Relaxed structures: NaLiO

In NaLiO, every Li atom was replaced by K, Cu, Ag or In. Each began in the structure of NaLiO, and the atoms and the lattice relaxed within its symmetry.

NaLiO (F-43m), unstable to distortion according to a learned potential, relaxed in PBE (ABINIT):
{"group": "F-43m", "cell": {"a": 5.207}, "sites": [["Li", "4d", 0.25, 0.25, 0.75], ["Na", "4c", 0.25, 0.25, 0.25], ["O", "4a", 0, 0, 0]]}

NaAgO (F-43m), relaxed in PBE (ABINIT):
{"group": "F-43m", "cell": {"a": 5.699}, "sites": [["Ag", "4d", 0.25, 0.25, 0.75], ["Na", "4c", 0.25, 0.25, 0.25], ["O", "4a", 0, 0, 0]]}

NaInO (F-43m), held on the lattice of NaLiO, relaxed in PBE (ABINIT):
{"group": "F-43m", "cell": {"a": 5.207}, "sites": [["In", "4d", 0.25, 0.25, 0.75], ["Na", "4c", 0.25, 0.25, 0.25], ["O", "4a", 0, 0, 0]]}
